Relaxed structures: AuCuIn2O4

In AuCuIn2O4 at 4 GPa, every Cu atom was replaced by Li or Ag. Each began in the structure of AuCuIn2O4, and the atoms and the lattice relaxed at 4 GPa within its symmetry.

AuCuIn2O4 (P-6m2), at 4 GPa, relaxed in r2SCAN (our DFT code):
{"group": "P-6m2", "cell": {"a": 3.271, "c": 11.928}, "sites": [["Au", "1d", "1/3", "2/3", 0.5], ["Cu", "1a", 0, 0, 0], ["In", "2i", "2/3", "1/3", 0.2412], ["O", "2g", 0, 0, 0.1523], ["O", "2h", "1/3", "2/3", 0.3291]]}

AuCuIn2O4 (P-6m2), at 4 GPa, relaxed in vdW-DF3-opt2 (Quantum ESPRESSO):
{"group": "P-6m2", "cell": {"a": 3.272, "c": 12.001}, "sites": [["Au", "1d", "1/3", "2/3", 0.5], ["Cu", "1a", 0, 0, 0], ["In", "2i", "2/3", "1/3", 0.2413], ["O", "2g", 0, 0, 0.152], ["O", "2h", "1/3", "2/3", 0.3292]]}

AuCuIn2O4 (P-6m2), at 4 GPa, relaxed in LDA (VASP):
{"group": "P-6m2", "cell": {"a": 3.233, "c": 11.833}, "sites": [["Au", "1d", "1/3", "2/3", 0.5], ["Cu", "1a", 0, 0, 0], ["In", "2i", "2/3", "1/3", 0.2413], ["O", "2g", 0, 0, 0.1516], ["O", "2h", "1/3", "2/3", 0.3301]]}

AuCuIn2O4 (P-6m2), at 4 GPa, relaxed in r2SCAN+SOC (our DFT code):
{"group": "P-6m2", "cell": {"a": 3.269, "c": 11.923}, "sites": [["Au", "1d", "1/3", "2/3", 0.5], ["Cu", "1a", 0, 0, 0], ["In", "2i", "2/3", "1/3", 0.2414], ["O", "2g", 0, 0, 0.1524], ["O", "2h", "1/3", "2/3", 0.3293]]}

AuCuIn2O4 (P-6m2), at 4 GPa, relaxed in HISS (our DFT code):
{"group": "P-6m2", "cell": {"a": 3.257, "c": 11.853}, "sites": [["Au", "1d", "1/3", "2/3", 0.5], ["Cu", "1a", 0, 0, 0], ["In", "2i", "2/3", "1/3", 0.242], ["O", "2g", 0, 0, 0.1536], ["O", "2h", "1/3", "2/3", 0.3294]]}

AuLiIn2O4 (P-6m2), at 4 GPa, relaxed in r2SCAN (our DFT code):
{"group": "P-6m2", "cell": {"a": 3.26, "c": 11.879}, "sites": [["Au", "1d", "1/3", "2/3", 0.5], ["In", "2i", "2/3", "1/3", 0.2398], ["Li", "1a", 0, 0, 0], ["O", "2g", 0, 0, 0.1468], ["O", "2h", "1/3", "2/3", 0.3283]]}

AuLiIn2O4 (P-6m2), at 4 GPa, relaxed in PBEsol (our DFT code):
{"group": "P-6m2", "cell": {"a": 3.253, "c": 11.871}, "sites": [["Au", "1d", "1/3", "2/3", 0.5], ["In", "2i", "2/3", "1/3", 0.2404], ["Li", "1a", 0, 0, 0], ["O", "2g", 0, 0, 0.1469], ["O", "2h", "1/3", "2/3", 0.3295]]}

AuLiIn2O4 (P-6m2), at 4 GPa, relaxed in LDA (VASP):
{"group": "P-6m2", "cell": {"a": 3.224, "c": 11.79}, "sites": [["Au", "1d", "1/3", "2/3", 0.5], ["In", "2i", "2/3", "1/3", 0.24], ["Li", "1a", 0, 0, 0], ["O", "2g", 0, 0, 0.1466], ["O", "2h", "1/3", "2/3", 0.3294]]}

AuLiIn2O4 (P-6m2), at 4 GPa, relaxed in r2SCAN+SOC (our DFT code):
{"group": "P-6m2", "cell": {"a": 3.259, "c": 11.875}, "sites": [["Au", "1d", "1/3", "2/3", 0.5], ["In", "2i", "2/3", "1/3", 0.2399], ["Li", "1a", 0, 0, 0], ["O", "2g", 0, 0, 0.1468], ["O", "2h", "1/3", "2/3", 0.3285]]}

AuLiIn2O4 (P-6m2), at 4 GPa, relaxed in HSE06 (our DFT code):
{"group": "P-6m2", "cell": {"a": 3.263, "c": 11.822}, "sites": [["Au", "1d", "1/3", "2/3", 0.5], ["In", "2i", "2/3", "1/3", 0.2396], ["Li", "1a", 0, 0, 0], ["O", "2g", 0, 0, 0.1469], ["O", "2h", "1/3", "2/3", 0.328]]}

AuLiIn2O4 (P-6m2), at 4 GPa, relaxed in HISS (our DFT code):
{"group": "P-6m2", "cell": {"a": 3.246, "c": 11.767}, "sites": [["Au", "1d", "1/3", "2/3", 0.5], ["In", "2i", "2/3", "1/3", 0.2397], ["Li", "1a", 0, 0, 0], ["O", "2g", 0, 0, 0.1475], ["O", "2h", "1/3", "2/3", 0.3281]]}

AuAgIn2O4 (P-6m2), at 4 GPa, relaxed in r2SCAN (our DFT code):
{"group": "P-6m2", "cell": {"a": 3.258, "c": 12.466}, "sites": [["Ag", "1a", 0, 0, 0], ["Au", "1d", "1/3", "2/3", 0.5], ["In", "2i", "2/3", "1/3", 0.2516], ["O", "2g", 0, 0, 0.1657], ["O", "2h", "1/3", "2/3", 0.3364]]}

AuAgIn2O4 (P-6m2), at 4 GPa, relaxed in PBEsol (our DFT code):
{"group": "P-6m2", "cell": {"a": 3.249, "c": 12.418}, "sites": [["Ag", "1a", 0, 0, 0], ["Au", "1d", "1/3", "2/3", 0.5], ["In", "2i", "2/3", "1/3", 0.2511], ["O", "2g", 0, 0, 0.1648], ["O", "2h", "1/3", "2/3", 0.3371]]}

AuAgIn2O4 (P-6m2), at 4 GPa, relaxed in vdW-DF3-opt2 (Quantum ESPRESSO):
{"group": "P-6m2", "cell": {"a": 3.26, "c": 12.534}, "sites": [["Ag", "1a", 0, 0, 0], ["Au", "1d", "1/3", "2/3", 0.5], ["In", "2i", "2/3", "1/3", 0.2511], ["O", "2g", 0, 0, 0.1651], ["O", "2h", "1/3", "2/3", 0.3366]]}

AuAgIn2O4 (P-6m2), at 4 GPa, relaxed in LDA (VASP):
{"group": "P-6m2", "cell": {"a": 3.218, "c": 12.329}, "sites": [["Ag", "1a", 0, 0, 0], ["Au", "1d", "1/3", "2/3", 0.5], ["In", "2i", "2/3", "1/3", 0.2506], ["O", "2g", 0, 0, 0.1638], ["O", "2h", "1/3", "2/3", 0.3369]]}

AuAgIn2O4 (P-6m2), at 4 GPa, relaxed in r2SCAN+SOC (our DFT code):
{"group": "P-6m2", "cell": {"a": 3.256, "c": 12.462}, "sites": [["Ag", "1a", 0, 0, 0], ["Au", "1d", "1/3", "2/3", 0.5], ["In", "2i", "2/3", "1/3", 0.2517], ["O", "2g", 0, 0, 0.1658], ["O", "2h", "1/3", "2/3", 0.3366]]}

AuAgIn2O4 (P-6m2), at 4 GPa, relaxed in HSE06 (our DFT code):
{"group": "P-6m2", "cell": {"a": 3.268, "c": 12.408}, "sites": [["Ag", "1a", 0, 0, 0], ["Au", "1d", "1/3", "2/3", 0.5], ["In", "2i", "2/3", "1/3", 0.2519], ["O", "2g", 0, 0, 0.1663], ["O", "2h", "1/3", "2/3", 0.3362]]}

AuAgIn2O4 (P-6m2), at 4 GPa, relaxed in HISS (our DFT code):
{"group": "P-6m2", "cell": {"a": 3.25, "c": 12.35}, "sites": [["Ag", "1a", 0, 0, 0], ["Au", "1d", "1/3", "2/3", 0.5], ["In", "2i", "2/3", "1/3", 0.252], ["O", "2g", 0, 0, 0.1664], ["O", "2h", "1/3", "2/3", 0.3362]]}
